Relaxed structures: Sn4Ge5Si7

In Sn4Ge5Si7, one Si atom in 21 (site 5 of 7) was replaced by C or Pb. All runs used one cell of 48 atoms, in which the atoms and the lattice relaxed.

Sn4Ge5Si7 (P3m1), relaxed in r2SCAN:
{"group": "P3m1", "cell": {"a": 4.086, "c": 26.981}, "sites": [["Ge", "1a", 0, 0, 0.2464], ["Ge", "1a", 0, 0, 0.3898], ["Ge", "1a", 0, 0, 0.7306], ["Ge", "1b", "1/3", "2/3", 0.5071], ["Ge", "1b", "1/3", "2/3", 0.8467], ["Si", "1a", 0, 0, 0.4797], ["Si", "1a", 0, 0, 0.6411], ["Si", "1b", "1/3", "2/3", 0.0251], ["Si", "1b", "1/3", "2/3", 0.1121], ["Si", "1b", "1/3", "2/3", 0.274], ["Si", "1b", "1/3", "2/3", 0.362], ["Si", "1b", "1/3", "2/3", 0.7577], ["Sn", "1a", 0, 0, 0.148], ["Sn", "1a", 0, 0, 0.8849], ["Sn", "1a", 0, 0, 0.9893], ["Sn", "1b", "1/3", "2/3", 0.6056]]}

Sn4Ge5Si7 (P3m1), relaxed in PBEsol:
{"group": "P3m1", "cell": {"a": 4.077, "c": 26.883}, "sites": [["Ge", "1a", 0, 0, 0.2467], ["Ge", "1a", 0, 0, 0.3897], ["Ge", "1a", 0, 0, 0.7306], ["Ge", "1b", "1/3", "2/3", 0.5068], ["Ge", "1b", "1/3", "2/3", 0.8466], ["Si", "1a", 0, 0, 0.4798], ["Si", "1a", 0, 0, 0.641], ["Si", "1b", "1/3", "2/3", 0.0252], ["Si", "1b", "1/3", "2/3", 0.1123], ["Si", "1b", "1/3", "2/3", 0.274], ["Si", "1b", "1/3", "2/3", 0.3622], ["Si", "1b", "1/3", "2/3", 0.7573], ["Sn", "1a", 0, 0, 0.1482], ["Sn", "1a", 0, 0, 0.885], ["Sn", "1a", 0, 0, 0.9893], ["Sn", "1b", "1/3", "2/3", 0.6054]]}

Sn4Ge5Si7 (P3m1), relaxed in r2SCAN+rVV10+SOC:
{"group": "P3m1", "cell": {"a": 4.067, "c": 26.922}, "sites": [["Ge", "1a", 0, 0, 0.2463], ["Ge", "1a", 0, 0, 0.3897], ["Ge", "1a", 0, 0, 0.7302], ["Ge", "1b", "1/3", "2/3", 0.5068], ["Ge", "1b", "1/3", "2/3", 0.8473], ["Si", "1a", 0, 0, 0.4796], ["Si", "1a", 0, 0, 0.6407], ["Si", "1b", "1/3", "2/3", 0.0252], ["Si", "1b", "1/3", "2/3", 0.1122], ["Si", "1b", "1/3", "2/3", 0.2738], ["Si", "1b", "1/3", "2/3", 0.3619], ["Si", "1b", "1/3", "2/3", 0.7584], ["Sn", "1a", 0, 0, 0.1481], ["Sn", "1a", 0, 0, 0.8854], ["Sn", "1a", 0, 0, 0.9894], ["Sn", "1b", "1/3", "2/3", 0.6051]]}

C substituting for Si (site 5 of 7) in Sn4Ge5Si7 (P3m1), 1 in 21, relaxed in r2SCAN:
{"group": "P31m", "cell": {"a": 7.017, "c": 26.884}, "sites": [["C", "1a", 0, 0, 0.478], ["Ge", "1a", 0, 0, 0.2473], ["Ge", "1a", 0, 0, 0.4002], ["Ge", "1a", 0, 0, 0.7309], ["Ge", "2b", "1/3", "2/3", 0.2492], ["Ge", "2b", "1/3", "2/3", 0.3907], ["Ge", "2b", "1/3", "2/3", 0.7264], ["Ge", "3c", 0, 0.6648, 0.8458], ["Ge", "3c", 0, 0.7097, 0.5026], ["Si", "1a", 0, 0, 0.6426], ["Si", "2b", "1/3", "2/3", 0.4797], ["Si", "2b", "1/3", "2/3", 0.636], ["Si", "3c", 0, 0.6642, 0.7566], ["Si", "3c", 0, 0.6659, 0.1132], ["Si", "3c", 0, 0.6668, 0.0261], ["Si", "3c", 0, 0.6702, 0.3652], ["Si", "3c", 0, 0.6703, 0.2769], ["Sn", "1a", 0, 0, 0.1491], ["Sn", "1a", 0, 0, 0.8841], ["Sn", "1a", 0, 0, 0.9891], ["Sn", "2b", "1/3", "2/3", 0.1504], ["Sn", "2b", "1/3", "2/3", 0.8852], ["Sn", "2b", "1/3", "2/3", 0.9897], ["Sn", "3c", 0, 0.6762, 0.6016]]}

C substituting for Si (site 5 of 7) in Sn4Ge5Si7 (P3m1), 1 in 21, relaxed in PBEsol:
{"group": "P31m", "cell": {"a": 7.001, "c": 26.776}, "sites": [["C", "1a", 0, 0, 0.4781], ["Ge", "1a", 0, 0, 0.2476], ["Ge", "1a", 0, 0, 0.4005], ["Ge", "1a", 0, 0, 0.7317], ["Ge", "2b", "1/3", "2/3", 0.25], ["Ge", "2b", "1/3", "2/3", 0.3905], ["Ge", "2b", "1/3", "2/3", 0.7261], ["Ge", "3c", 0, 0.6643, 0.8453], ["Ge", "3c", 0, 0.7114, 0.5022], ["Si", "1a", 0, 0, 0.6431], ["Si", "2b", "1/3", "2/3", 0.4799], ["Si", "2b", "1/3", "2/3", 0.6356], ["Si", "3c", 0, 0.6636, 0.7558], ["Si", "3c", 0, 0.6656, 0.1134], ["Si", "3c", 0, 0.667, 0.0262], ["Si", "3c", 0, 0.6706, 0.2772], ["Si", "3c", 0, 0.6707, 0.3657], ["Sn", "1a", 0, 0, 0.1493], ["Sn", "1a", 0, 0, 0.8838], ["Sn", "1a", 0, 0, 0.9889], ["Sn", "2b", "1/3", "2/3", 0.1509], ["Sn", "2b", "1/3", "2/3", 0.8852], ["Sn", "2b", "1/3", "2/3", 0.9896], ["Sn", "3c", 0, 0.6772, 0.6013]]}

C substituting for Si (site 5 of 7) in Sn4Ge5Si7 (P3m1), 1 in 21, relaxed in r2SCAN+rVV10+SOC:
{"group": "P31m", "cell": {"a": 6.993, "c": 26.805}, "sites": [["C", "1a", 0, 0, 0.4781], ["Ge", "1a", 0, 0, 0.2471], ["Ge", "1a", 0, 0, 0.4003], ["Ge", "1a", 0, 0, 0.7312], ["Ge", "2b", "1/3", "2/3", 0.2491], ["Ge", "2b", "1/3", "2/3", 0.3907], ["Ge", "2b", "1/3", "2/3", 0.7264], ["Ge", "3c", 0, 0.6648, 0.8459], ["Ge", "3c", 0, 0.7102, 0.5027], ["Si", "1a", 0, 0, 0.6428], ["Si", "2b", "1/3", "2/3", 0.4798], ["Si", "2b", "1/3", "2/3", 0.636], ["Si", "3c", 0, 0.6642, 0.7566], ["Si", "3c", 0, 0.6657, 0.1132], ["Si", "3c", 0, 0.6668, 0.026], ["Si", "3c", 0, 0.6704, 0.2768], ["Si", "3c", 0, 0.6704, 0.3652], ["Sn", "1a", 0, 0, 0.149], ["Sn", "1a", 0, 0, 0.8842], ["Sn", "1a", 0, 0, 0.989], ["Sn", "2b", "1/3", "2/3", 0.1504], ["Sn", "2b", "1/3", "2/3", 0.8853], ["Sn", "2b", "1/3", "2/3", 0.9895], ["Sn", "3c", 0, 0.6765, 0.6016]]}

Pb substituting for Si (site 5 of 7) in Sn4Ge5Si7 (P3m1), 1 in 21, relaxed in r2SCAN:
{"group": "P31m", "cell": {"a": 7.116, "c": 27.091}, "sites": [["Ge", "1a", 0, 0, 0.2456], ["Ge", "1a", 0, 0, 0.3821], ["Ge", "1a", 0, 0, 0.7302], ["Ge", "2b", "1/3", "2/3", 0.2444], ["Ge", "2b", "1/3", "2/3", 0.3892], ["Ge", "2b", "1/3", "2/3", 0.733], ["Ge", "3c", 0, 0.6343, 0.5102], ["Ge", "3c", 0, 0.6678, 0.8476], ["Pb", "1a", 0, 0, 0.481], ["Si", "1a", 0, 0, 0.64], ["Si", "2b", "1/3", "2/3", 0.4796], ["Si", "2b", "1/3", "2/3", 0.6443], ["Si", "3c", 0, 0.6641, 0.272], ["Si", "3c", 0, 0.6643, 0.3598], ["Si", "3c", 0, 0.6665, 0.0246], ["Si", "3c", 0, 0.6671, 0.1113], ["Si", "3c", 0, 0.6679, 0.7589], ["Sn", "1a", 0, 0, 0.1472], ["Sn", "1a", 0, 0, 0.8856], ["Sn", "1a", 0, 0, 0.9895], ["Sn", "2b", "1/3", "2/3", 0.1464], ["Sn", "2b", "1/3", "2/3", 0.885], ["Sn", "2b", "1/3", "2/3", 0.9891], ["Sn", "3c", 0, 0.6606, 0.6079]]}

Pb substituting for Si (site 5 of 7) in Sn4Ge5Si7 (P3m1), 1 in 21, relaxed in PBEsol:
{"group": "P31m", "cell": {"a": 7.1, "c": 26.994}, "sites": [["Ge", "1a", 0, 0, 0.246], ["Ge", "1a", 0, 0, 0.3817], ["Ge", "1a", 0, 0, 0.73], ["Ge", "2b", "1/3", "2/3", 0.2445], ["Ge", "2b", "1/3", "2/3", 0.389], ["Ge", "2b", "1/3", "2/3", 0.7332], ["Ge", "3c", 0, 0.6342, 0.51], ["Ge", "3c", 0, 0.668, 0.8476], ["Pb", "1a", 0, 0, 0.481], ["Si", "1a", 0, 0, 0.6397], ["Si", "2b", "1/3", "2/3", 0.4794], ["Si", "2b", "1/3", "2/3", 0.6443], ["Si", "3c", 0, 0.664, 0.3599], ["Si", "3c", 0, 0.6641, 0.272], ["Si", "3c", 0, 0.6664, 0.0246], ["Si", "3c", 0, 0.6673, 0.1115], ["Si", "3c", 0, 0.6682, 0.7586], ["Sn", "1a", 0, 0, 0.1475], ["Sn", "1a", 0, 0, 0.886], ["Sn", "1a", 0, 0, 0.9896], ["Sn", "2b", "1/3", "2/3", 0.1465], ["Sn", "2b", "1/3", "2/3", 0.8851], ["Sn", "2b", "1/3", "2/3", 0.9891], ["Sn", "3c", 0, 0.6605, 0.6078]]}

Pb substituting for Si (site 5 of 7) in Sn4Ge5Si7 (P3m1), 1 in 21, relaxed in r2SCAN+rVV10+SOC:
{"group": "P31m", "cell": {"a": 7.088, "c": 27.007}, "sites": [["Ge", "1a", 0, 0, 0.2456], ["Ge", "1a", 0, 0, 0.3822], ["Ge", "1a", 0, 0, 0.7301], ["Ge", "2b", "1/3", "2/3", 0.2444], ["Ge", "2b", "1/3", "2/3", 0.3892], ["Ge", "2b", "1/3", "2/3", 0.733], ["Ge", "3c", 0, 0.6349, 0.5102], ["Ge", "3c", 0, 0.6679, 0.8477], ["Pb", "1a", 0, 0, 0.481], ["Si", "1a", 0, 0, 0.6399], ["Si", "2b", "1/3", "2/3", 0.4795], ["Si", "2b", "1/3", "2/3", 0.6442], ["Si", "3c", 0, 0.6642, 0.272], ["Si", "3c", 0, 0.6642, 0.3599], ["Si", "3c", 0, 0.6665, 0.0245], ["Si", "3c", 0, 0.6672, 0.1113], ["Si", "3c", 0, 0.668, 0.7589], ["Sn", "1a", 0, 0, 0.1474], ["Sn", "1a", 0, 0, 0.8858], ["Sn", "1a", 0, 0, 0.9894], ["Sn", "2b", "1/3", "2/3", 0.1465], ["Sn", "2b", "1/3", "2/3", 0.8851], ["Sn", "2b", "1/3", "2/3", 0.989], ["Sn", "3c", 0, 0.6608, 0.6078]]}
